Relaxed structures: SnSi3

In SnSi3, a fraction x of the Sn atoms was replaced by C. Every composition used one cell of 16 atoms with 4 of these sites, and the atoms and the lattice relaxed.

Sn3CSi12 (P3m1), relaxed in PBE (GPAW):
{"group": "P3m1", "cell": {"a": 7.828, "c": 6.396}, "sites": [["C", "1a", 0, 0, 0.9424], ["Si", "1a", 0, 0, 0.6275], ["Si", "1c", "2/3", "1/3", 0.0758], ["Si", "1c", "2/3", "1/3", 0.4378], ["Si", "3d", 0.0043, 0.5021, 0.5319], ["Si", "3d", 0.1348, 0.2696, 0.065], ["Si", "3d", 0.1564, 0.3127, 0.4398], ["Sn", "3d", 0.0091, 0.5045, 0.9355]]}

SnCSi6 (Pm), relaxed in PBE (GPAW):
{"group": "Pm", "cell": {"a": 6.144, "b": 3.678, "c": 6.673, "beta": 90.13}, "sites": [["C", "1a", 0.9402, 0, 0.67], ["Si", "1a", 0.0603, 0, 0.4059], ["Si", "1a", 0.4366, 0, 0.3556], ["Si", "1a", 0.6224, 0, 0.6648], ["Si", "1b", 0.0496, 0.5, 0.7778], ["Si", "1b", 0.4437, 0.5, 0.8104], ["Si", "1b", 0.5147, 0.5, 0.1564], ["Sn", "1b", 0.9325, 0.5, 0.1591]]}

SnC3Si12 (P3m1), relaxed in PBE (GPAW):
{"group": "P3m1", "cell": {"a": 7.266, "c": 6.01}, "sites": [["C", "3d", 0.0186, 0.5093, 0.0622], ["Si", "1a", 0, 0, 0.4961], ["Si", "1c", "2/3", "1/3", 0.5435], ["Si", "1c", "2/3", "1/3", 0.9576], ["Si", "3d", 0.0019, 0.5009, 0.3832], ["Si", "3d", 0.1782, 0.3565, 0.5701], ["Si", "3d", 0.1939, 0.3878, 0.9605], ["Sn", "1a", 0, 0, 0.0746]]}
